Relaxed structures: SbTe

The crystal structure of SbTe was changed from P-3m1 to rocksalt, wurtzite or NiAs type. The composition was held, and the atoms and the lattice relaxed within each structure's symmetry.

SbTe (P-3m1), relaxed in PBEsol (VASP):
{"group": "P-3m1", "cell": {"a": 4.297, "c": 23.322}, "sites": [["Sb", "2c", 0, 0, 0.1269], ["Sb", "2d", "1/3", "2/3", 0.2935], ["Sb", "2d", "1/3", "2/3", 0.5334], ["Te", "2c", 0, 0, 0.3668], ["Te", "2d", "1/3", "2/3", 0.0541], ["Te", "2d", "1/3", "2/3", 0.7895]]}

SbTe (P63/mmc), started as wurtzite, unstable to distortion according to a learned potential, relaxed in PBEsol (VASP):
{"group": "P6_3/mmc", "cell": {"a": 5.259, "c": 6.229}, "sites": [["Sb", "2d", "1/3", "2/3", 0.75], ["Te", "2c", "1/3", "2/3", 0.25]]}

SbTe (P63/mmc), started as NiAs type, unstable to distortion according to a learned potential, relaxed in PBEsol (VASP):
{"group": "P6_3/mmc", "cell": {"a": 4.013, "c": 8.442}, "sites": [["Sb", "2a", 0, 0, 0], ["Te", "2c", "1/3", "2/3", 0.25]]}
